Relaxed structures: CdO

In CdO, one Cd atom in 16 was replaced by Li, Al or Hg. All runs used one cell of 32 atoms, in which the atoms and the lattice relaxed.

Li substituting for Cd in CdO (Fm-3m), 1 in 16, relaxed in r2SCAN (VASP):
{"group": "Im-3m", "cell": {"a": 9.396}, "sites": [["Cd", "6b", 0, 0, 0.5], ["Cd", "24h", 0, 0.2473, 0.2473], ["Li", "2a", 0, 0, 0], ["O", "8c", 0.25, 0.25, 0.25], ["O", "12d", 0, 0.25, 0.5], ["O", "12e", 0, 0, 0.2493]]}

Li substituting for Cd in CdO (Fm-3m), 1 in 16, relaxed in PBEsol (VASP):
{"group": "Im-3m", "cell": {"a": 9.362}, "sites": [["Cd", "6b", 0, 0, 0.5], ["Cd", "24h", 0, 0.2474, 0.2474], ["Li", "2a", 0, 0, 0], ["O", "8c", 0.25, 0.25, 0.25], ["O", "12d", 0, 0.25, 0.5], ["O", "12e", 0, 0, 0.2495]]}

Al substituting for Cd in CdO (Fm-3m), 1 in 16, relaxed in r2SCAN (VASP):
{"group": "Im-3m", "cell": {"a": 9.396}, "sites": [["Al", "2a", 0, 0, 0], ["Cd", "6b", 0, 0, 0.5], ["Cd", "24h", 0, 0.2473, 0.2473], ["O", "8c", 0.25, 0.25, 0.25], ["O", "12d", 0, 0.25, 0.5], ["O", "12e", 0, 0, 0.2129]]}

Al substituting for Cd in CdO (Fm-3m), 1 in 16, relaxed in PBEsol (VASP):
{"group": "Im-3m", "cell": {"a": 9.363}, "sites": [["Al", "2a", 0, 0, 0], ["Cd", "6b", 0, 0, 0.5], ["Cd", "24h", 0, 0.2475, 0.2475], ["O", "8c", 0.25, 0.25, 0.25], ["O", "12d", 0, 0.25, 0.5], ["O", "12e", 0, 0, 0.2138]]}

Hg substituting for Cd in CdO (Fm-3m), 1 in 16, relaxed in r2SCAN (VASP):
{"group": "Im-3m", "cell": {"a": 9.469}, "sites": [["Cd", "6b", 0, 0, 0.5], ["Cd", "24h", 0, 0.2504, 0.2504], ["Hg", "2a", 0, 0, 0], ["O", "8c", 0.25, 0.25, 0.25], ["O", "12d", 0, 0.25, 0.5], ["O", "12e", 0, 0, 0.2554]]}

Hg substituting for Cd in CdO (Fm-3m), 1 in 16, relaxed in PBEsol (VASP):
{"group": "Im-3m", "cell": {"a": 9.435}, "sites": [["Cd", "6b", 0, 0, 0.5], ["Cd", "24h", 0, 0.2504, 0.2504], ["Hg", "2a", 0, 0, 0], ["O", "8c", 0.25, 0.25, 0.25], ["O", "12d", 0, 0.25, 0.5], ["O", "12e", 0, 0, 0.2551]]}
